Crystal record: Ge4SSeTe2 (Pmm2)

Ge4SSeTe2 was built from Pb4SSeTe2 (Pmm2; itself made from Pb2SSe by substitution) by replacing Pb by Ge.

Structure relaxed by PBE in the program GPAW. Also run on that structure: the hybrid HSE06 (VASP). Relaxed separately: the machine-learned potential SevenNet-l3i5.

Computing times, on virtual CPUs of a shared server
Method | k-points | One run
PBE (GPAW) | 6×4×3 | 62 s on 2 CPUs
HSE06 (VASP) | 3×2×2 | not given
SevenNet-l3i5 | n/a | under 1 s on 1 CPU
One run is the wall time to compute the 8-atom cell from scratch, at fixed geometry with those k-points, plus any analysis of its bands, orbitals and charges, which differs between methods.

A machine-learned potential finds that this structure, once disturbed, distorts and gains at least 23 meV per atom. Spin-orbit coupling is left out of the properties listed below, though the crystal holds Te. The formation energy's elemental references include the S8 molecule.

The crystal is orthorhombic (Pmm2). Its primitive cell in extended XYZ format, in Å:
8
Lattice="4.0267 0 0 0 5.8525 0 0 0 8.4867" pbc="T T T"
S 0 2.926 4.059
Se 2.013 0 6.174
Te 0 2.926 8.319
Te 2.013 0 2
Ge 0 0 0.066
Ge 2.013 2.926 2.498
Ge 0 0 4.454
Ge 2.013 2.926 6.377

At 0 K, SevenNet-l3i5 finds it unstable, with imaginary vibration at the zone centre (down to 105i cm⁻¹).

Band gap (eV): PBE gives 0.19, HSE06 gives 0.57
Formation energy (eV/atom): PBE gives −0.133, SevenNet-l3i5 gives −0.135
Volume per atom (Å³): PBE gives 25.00, SevenNet-l3i5 gives 26.10

The PBE gap is so narrow that the bands may be crossed or inverted.